Relaxed structures: In7PAs4Sb2

In In7PAs4Sb2, every As atom was replaced by N or Bi. Each began in the structure of In7PAs4Sb2, and the atoms and the lattice relaxed within its symmetry.

In7PAs4Sb2 (R3m), relaxed in PBEsol:
{"group": "R3m", "cell": {"a": 4.369, "c": 75.067}, "sites": [["As", "3a", 0, 0, 0.574], ["As", "3a", 0, 0, 0.7106], ["As", "3a", 0, 0, 0.8609], ["As", "3a", 0, 0, 0.9976], ["In", "3a", 0, 0, 0.1074], ["In", "3a", 0, 0, 0.2519], ["In", "3a", 0, 0, 0.3885], ["In", "3a", 0, 0, 0.5389], ["In", "3a", 0, 0, 0.6754], ["In", "3a", 0, 0, 0.826], ["In", "3a", 0, 0, 0.9624], ["P", "3a", 0, 0, 0.2859], ["Sb", "3a", 0, 0, 0.1446], ["Sb", "3a", 0, 0, 0.4261]]}

In7PN4Sb2 (R3m), unstable to distortion according to a learned potential, relaxed in HSE06:
{"group": "R3m", "cell": {"a": 3.627, "c": 78.145}, "sites": [["In", "3a", 0, 0, 0.1088], ["In", "3a", 0, 0, 0.2516], ["In", "3a", 0, 0, 0.3726], ["In", "3a", 0, 0, 0.5486], ["In", "3a", 0, 0, 0.6693], ["In", "3a", 0, 0, 0.8458], ["In", "3a", 0, 0, 0.9665], ["N", "3a", 0, 0, 0.5761], ["N", "3a", 0, 0, 0.6969], ["N", "3a", 0, 0, 0.8731], ["N", "3a", 0, 0, 0.9939], ["P", "3a", 0, 0, 0.284], ["Sb", "3a", 0, 0, 0.1532], ["Sb", "3a", 0, 0, 0.4094]]}

In7PBi4Sb2 (R3m), relaxed in HSE06:
{"group": "R3m", "cell": {"a": 4.644, "c": 79.779}, "sites": [["Bi", "3a", 0, 0, 0.0027], ["Bi", "3a", 0, 0, 0.1423], ["Bi", "3a", 0, 0, 0.2866], ["Bi", "3a", 0, 0, 0.4262], ["In", "3a", 0, 0, 0.0393], ["In", "3a", 0, 0, 0.1788], ["In", "3a", 0, 0, 0.323], ["In", "3a", 0, 0, 0.4626], ["In", "3a", 0, 0, 0.6068], ["In", "3a", 0, 0, 0.7463], ["In", "3a", 0, 0, 0.8928], ["P", "3a", 0, 0, 0.7141], ["Sb", "3a", 0, 0, 0.5713], ["Sb", "3a", 0, 0, 0.8572]]}
